Relaxed structures: Hf7CN6

Biaxial strain was applied to Hf7CN6 in the (0001) plane. Positive strain is tensile. Indices refer to the conventional cell of the ordered crystal (R-3m). On the cubic axes of the simpler crystal in which C and N aren't told apart, (0001) is of the type {111}. The atoms and the rest of the lattice relaxed, so that the only stress is the imposed one.

Hf7CN6 (R-3m), relaxed in PBEsol (VASP):
{"group": "R-3m", "cell": {"a": 3.188, "c": 54.647}, "sites": [["C", "3b", 0, 0, 0.5], ["Hf", "3a", 0, 0, 0], ["Hf", "6c", 0, 0, 0.1429], ["Hf", "6c", 0, 0, 0.2859], ["Hf", "6c", 0, 0, 0.4279], ["N", "6c", 0, 0, 0.0711], ["N", "6c", 0, 0, 0.2153], ["N", "6c", 0, 0, 0.3569]]}

Hf7CN6 (R-3m), -2% biaxial strain in the (0001) plane, relaxed in r2SCAN (VASP):
{"group": "R-3m", "cell": {"a": 3.139, "c": 55.816}, "sites": [["C", "3b", 0, 0, 0.5], ["Hf", "3a", 0, 0, 0], ["Hf", "6c", 0, 0, 0.1431], ["Hf", "6c", 0, 0, 0.2858], ["Hf", "6c", 0, 0, 0.428], ["N", "6c", 0, 0, 0.0712], ["N", "6c", 0, 0, 0.2152], ["N", "6c", 0, 0, 0.357]]}

Hf7CN6 (R-3m), -2% biaxial strain in the (0001) plane, relaxed in PBEsol (VASP):
{"group": "R-3m", "cell": {"a": 3.124, "c": 55.582}, "sites": [["C", "3b", 0, 0, 0.5], ["Hf", "3a", 0, 0, 0], ["Hf", "6c", 0, 0, 0.143], ["Hf", "6c", 0, 0, 0.2858], ["Hf", "6c", 0, 0, 0.428], ["N", "6c", 0, 0, 0.0712], ["N", "6c", 0, 0, 0.2151], ["N", "6c", 0, 0, 0.357]]}

Hf7CN6 (R-3m), -1% biaxial strain in the (0001) plane, relaxed in r2SCAN (VASP):
{"group": "R-3m", "cell": {"a": 3.171, "c": 55.367}, "sites": [["C", "3b", 0, 0, 0.5], ["Hf", "3a", 0, 0, 0], ["Hf", "6c", 0, 0, 0.1431], ["Hf", "6c", 0, 0, 0.2858], ["Hf", "6c", 0, 0, 0.4279], ["N", "6c", 0, 0, 0.0712], ["N", "6c", 0, 0, 0.2153], ["N", "6c", 0, 0, 0.3569]]}

Hf7CN6 (R-3m), -1% biaxial strain in the (0001) plane, relaxed in PBEsol (VASP):
{"group": "R-3m", "cell": {"a": 3.156, "c": 55.122}, "sites": [["C", "3b", 0, 0, 0.5], ["Hf", "3a", 0, 0, 0], ["Hf", "6c", 0, 0, 0.143], ["Hf", "6c", 0, 0, 0.2859], ["Hf", "6c", 0, 0, 0.428], ["N", "6c", 0, 0, 0.0711], ["N", "6c", 0, 0, 0.2152], ["N", "6c", 0, 0, 0.357]]}

Hf7CN6 (R-3m), +1% biaxial strain in the (0001) plane, relaxed in r2SCAN (VASP):
{"group": "R-3m", "cell": {"a": 3.235, "c": 54.495}, "sites": [["C", "3b", 0, 0, 0.5], ["Hf", "3a", 0, 0, 0], ["Hf", "6c", 0, 0, 0.143], ["Hf", "6c", 0, 0, 0.286], ["Hf", "6c", 0, 0, 0.4278], ["N", "6c", 0, 0, 0.0711], ["N", "6c", 0, 0, 0.2155], ["N", "6c", 0, 0, 0.3568]]}

Hf7CN6 (R-3m), +1% biaxial strain in the (0001) plane, relaxed in PBEsol (VASP):
{"group": "R-3m", "cell": {"a": 3.22, "c": 54.197}, "sites": [["C", "3b", 0, 0, 0.5], ["Hf", "3a", 0, 0, 0], ["Hf", "6c", 0, 0, 0.1429], ["Hf", "6c", 0, 0, 0.286], ["Hf", "6c", 0, 0, 0.4278], ["N", "6c", 0, 0, 0.071], ["N", "6c", 0, 0, 0.2154], ["N", "6c", 0, 0, 0.3569]]}

Hf7CN6 (R-3m), +2% biaxial strain in the (0001) plane, relaxed in r2SCAN (VASP):
{"group": "R-3m", "cell": {"a": 3.267, "c": 54.094}, "sites": [["C", "3b", 0, 0, 0.5], ["Hf", "3a", 0, 0, 0], ["Hf", "6c", 0, 0, 0.143], ["Hf", "6c", 0, 0, 0.2861], ["Hf", "6c", 0, 0, 0.4277], ["N", "6c", 0, 0, 0.071], ["N", "6c", 0, 0, 0.2156], ["N", "6c", 0, 0, 0.3568]]}

Hf7CN6 (R-3m), +2% biaxial strain in the (0001) plane, relaxed in PBEsol (VASP):
{"group": "R-3m", "cell": {"a": 3.252, "c": 53.779}, "sites": [["C", "3b", 0, 0, 0.5], ["Hf", "3a", 0, 0, 0], ["Hf", "6c", 0, 0, 0.1429], ["Hf", "6c", 0, 0, 0.2861], ["Hf", "6c", 0, 0, 0.4278], ["N", "6c", 0, 0, 0.071], ["N", "6c", 0, 0, 0.2155], ["N", "6c", 0, 0, 0.3568]]}

Hf7CN6 (R-3m), +2% biaxial strain in the (0001) plane, other dimensions held, relaxed in r2SCAN (VASP):
{"group": "R-3m", "cell": {"a": 3.267, "c": 54.923}, "sites": [["C", "3b", 0, 0, 0.5], ["Hf", "3a", 0, 0, 0], ["Hf", "6c", 0, 0, 0.1431], ["Hf", "6c", 0, 0, 0.286], ["Hf", "6c", 0, 0, 0.4277], ["N", "6c", 0, 0, 0.0711], ["N", "6c", 0, 0, 0.2156], ["N", "6c", 0, 0, 0.3568]]}

Hf7CN6 (R-3m), +2% biaxial strain in the (0001) plane, other dimensions held, relaxed in PBEsol (VASP):
{"group": "R-3m", "cell": {"a": 3.252, "c": 54.647}, "sites": [["C", "3b", 0, 0, 0.5], ["Hf", "3a", 0, 0, 0], ["Hf", "6c", 0, 0, 0.1429], ["Hf", "6c", 0, 0, 0.286], ["Hf", "6c", 0, 0, 0.4278], ["N", "6c", 0, 0, 0.071], ["N", "6c", 0, 0, 0.2155], ["N", "6c", 0, 0, 0.3569]]}
